Computed properties of MnCo2Pt5 (Cmmm)

MnCo2Pt5 was modelled from MnFe2Ni5 (Cmmm; itself made from Ni3Fe by substitution) by replacing Fe by Co, then replacing Ni by Pt.

How was it computed?
Structure relaxed by PBEsol in the program VASP. Also run on that structure: r2SCAN (VASP) and LDA (GPAW). Relaxed separately: the machine-learned potential SevenNet-0.

Computing times, on virtual CPUs of a shared Intel Xeon server
Method | k-points | One run
PBEsol (VASP) | 9×9×8 | not given
LDA (GPAW) | 9×9×8 | 5 min on 8 CPUs
r2SCAN (VASP) | 9×9×8 | not given
SevenNet-0 | n/a | under 1 s on 1 CPU
One run is the wall time to compute the 8-atom cell from scratch, at fixed geometry with those k-points, plus any analysis of its bands, orbitals and charges, which differs between methods.

The formation energy's elemental references include antiferromagnetic fcc Mn. The density of states is a broadened average over interpolated bands, and can be 20% or more from the value at the Fermi level itself. Bulk MnCo2Pt5 was computed with parallel spins. At its relaxed geometry under PBEsol, the lower of two antiparallel starts ends within 15 meV per magnetic atom, so the true order is left open.

What does the calculation predict?
Formation energy (eV/atom): PBEsol gives −0.120, SevenNet-0 gives −0.120
Spin moment per atom (μB): PBEsol gives 1.04, r2SCAN gives 1.10, LDA gives 1.00
Volume per atom (Å³): PBEsol gives 13.77, SevenNet-0 gives 14.46
Bulk modulus (GPa): SevenNet-0 gives 212
Density of states at E_F (states/eV per atom): PBEsol gives 1.04, r2SCAN gives 0.77, LDA gives 1.20

It has no band gap in PBEsol, and the states at the Fermi level are mainly Pt d and Co d.

What is known of its stability?
At 0 K, SevenNet-0 finds no imaginary vibration in a supercell of 64 atoms.

Where are the atoms?
Orthorhombic, Cmmm (No. 65), with a = 5.373 Å, b = 7.594 Å, c = 5.398 Å
Mn 2d (0, 0, 1/2)
Co 2a (0, 0, 0), 2c (0, 1/2, 1/2)
Pt 2b (0, 1/2, 0), 8m (1/4, 1/4, 0.253)